Relaxed structures: HfMn2As2

Biaxial strain was applied to HfMn2As2 in the (110) plane. Positive strain is tensile. Indices refer to the conventional cell of the ordered crystal (I4/mmm). The atoms and the rest of the lattice relaxed, so that the only stress is the imposed one.

HfMn2As2 (I4/mmm), relaxed in r2SCAN+SOC (our DFT code):
{"group": "I4/mmm", "cell": {"a": 3.992, "c": 9.249}, "sites": [["As", "4e", 0, 0, 0.3676], ["Hf", "2a", 0, 0, 0], ["Mn", "4d", 0, 0.5, 0.25]]}

HfMn2As2 (I4/mmm), -1% biaxial strain in the (110) plane, relaxed in r2SCAN (our DFT code):
{"group": "Fmmm", "cell": {"a": 5.59, "b": 5.714, "c": 9.161}, "sites": [["As", "8i", 0, 0, 0.3673], ["Hf", "4a", 0, 0, 0], ["Mn", "8f", 0.25, 0.25, 0.25]]}

HfMn2As2 (I4/mmm), -1% biaxial strain in the (110) plane, relaxed in PBEsol (our DFT code):
{"group": "Fmmm", "cell": {"a": 5.54, "b": 5.663, "c": 9.201}, "sites": [["As", "8i", 0, 0, 0.3684], ["Hf", "4a", 0, 0, 0], ["Mn", "8f", 0.25, 0.25, 0.25]]}

HfMn2As2 (I4/mmm), -1% biaxial strain in the (110) plane, relaxed in HSE06 (our DFT code):
{"group": "Fmmm", "cell": {"a": 5.586, "b": 5.7, "c": 9.025}, "sites": [["As", "8i", 0, 0, 0.3657], ["Hf", "4a", 0, 0, 0], ["Mn", "8f", 0.25, 0.25, 0.25]]}

HfMn2As2 (I4/mmm), -0.5% biaxial strain in the (110) plane, relaxed in r2SCAN (our DFT code):
{"group": "Fmmm", "cell": {"a": 5.618, "b": 5.68, "c": 9.208}, "sites": [["As", "8i", 0, 0, 0.3674], ["Hf", "4a", 0, 0, 0], ["Mn", "8f", 0.25, 0.25, 0.25]]}

HfMn2As2 (I4/mmm), -0.5% biaxial strain in the (110) plane, relaxed in PBEsol (our DFT code):
{"group": "Fmmm", "cell": {"a": 5.568, "b": 5.629, "c": 9.248}, "sites": [["As", "8i", 0, 0, 0.3686], ["Hf", "4a", 0, 0, 0], ["Mn", "8f", 0.25, 0.25, 0.25]]}

HfMn2As2 (I4/mmm), -0.5% biaxial strain in the (110) plane, relaxed in HSE06 (our DFT code):
{"group": "Fmmm", "cell": {"a": 5.614, "b": 5.671, "c": 9.071}, "sites": [["As", "8i", 0, 0, 0.3656], ["Hf", "4a", 0, 0, 0], ["Mn", "8f", 0.25, 0.25, 0.25]]}

HfMn2As2 (I4/mmm), +0.5% biaxial strain in the (110) plane, relaxed in r2SCAN (our DFT code):
{"group": "Fmmm", "cell": {"a": 5.613, "b": 5.675, "c": 9.3}, "sites": [["As", "8i", 0, 0, 0.3676], ["Hf", "4a", 0, 0, 0], ["Mn", "8f", 0.25, 0.25, 0.25]]}

HfMn2As2 (I4/mmm), +0.5% biaxial strain in the (110) plane, relaxed in PBEsol (our DFT code):
{"group": "Fmmm", "cell": {"a": 5.564, "b": 5.624, "c": 9.341}, "sites": [["As", "8i", 0, 0, 0.3688], ["Hf", "4a", 0, 0, 0], ["Mn", "8f", 0.25, 0.25, 0.25]]}

HfMn2As2 (I4/mmm), +0.5% biaxial strain in the (110) plane, relaxed in HSE06 (our DFT code):
{"group": "Fmmm", "cell": {"a": 5.605, "b": 5.671, "c": 9.162}, "sites": [["As", "8i", 0, 0, 0.3659], ["Hf", "4a", 0, 0, 0], ["Mn", "8f", 0.25, 0.25, 0.25]]}

HfMn2As2 (I4/mmm), +1% biaxial strain in the (110) plane, relaxed in r2SCAN (our DFT code):
{"group": "Fmmm", "cell": {"a": 5.581, "b": 5.703, "c": 9.346}, "sites": [["As", "8i", 0, 0, 0.3677], ["Hf", "4a", 0, 0, 0], ["Mn", "8f", 0.25, 0.25, 0.25]]}

HfMn2As2 (I4/mmm), +1% biaxial strain in the (110) plane, relaxed in PBEsol (our DFT code):
{"group": "Fmmm", "cell": {"a": 5.533, "b": 5.652, "c": 9.387}, "sites": [["As", "8i", 0, 0, 0.3689], ["Hf", "4a", 0, 0, 0], ["Mn", "8f", 0.25, 0.25, 0.25]]}

HfMn2As2 (I4/mmm), +1% biaxial strain in the (110) plane, relaxed in LDA (VASP):
{"group": "Fmmm", "cell": {"a": 5.497, "b": 5.616, "c": 9.338}, "sites": [["As", "8i", 0, 0, 0.3688], ["Hf", "4a", 0, 0, 0], ["Mn", "8f", 0.25, 0.25, 0.25]]}

HfMn2As2 (I4/mmm), +1% biaxial strain in the (110) plane, relaxed in r2SCAN+SOC (our DFT code):
{"group": "Fmmm", "cell": {"a": 5.579, "b": 5.702, "c": 9.343}, "sites": [["As", "8i", 0, 0, 0.3678], ["Hf", "4a", 0, 0, 0], ["Mn", "8f", 0.25, 0.25, 0.25]]}

HfMn2As2 (I4/mmm), +1% biaxial strain in the (110) plane, relaxed in HSE06 (our DFT code) (doubtful: the run may have ended in a false, metastable or unconverged electronic or spin state):
{"group": "Fmmm", "cell": {"a": 5.541, "b": 5.699, "c": 9.208}, "sites": [["As", "8i", 0, 0, 0.3672], ["Hf", "4a", 0, 0, 0], ["Mn", "8f", 0.25, 0.25, 0.25]]}

HfMn2As2 (I4/mmm), +1% biaxial strain in the (110) plane, other dimensions held, relaxed in r2SCAN (our DFT code):
{"group": "Fmmm", "cell": {"a": 5.646, "b": 5.703, "c": 9.346}, "sites": [["As", "8i", 0, 0, 0.3671], ["Hf", "4a", 0, 0, 0], ["Mn", "8f", 0.25, 0.25, 0.25]]}

HfMn2As2 (I4/mmm), +1% biaxial strain in the (110) plane, other dimensions held, relaxed in PBEsol (our DFT code):
{"group": "Fmmm", "cell": {"a": 5.596, "b": 5.652, "c": 9.387}, "sites": [["As", "8i", 0, 0, 0.3683], ["Hf", "4a", 0, 0, 0], ["Mn", "8f", 0.25, 0.25, 0.25]]}

HfMn2As2 (I4/mmm), +1% biaxial strain in the (110) plane, other dimensions held, relaxed in HSE06 (our DFT code):
{"group": "Fmmm", "cell": {"a": 5.642, "b": 5.699, "c": 9.208}, "sites": [["As", "8i", 0, 0, 0.3653], ["Hf", "4a", 0, 0, 0], ["Mn", "8f", 0.25, 0.25, 0.25]]}
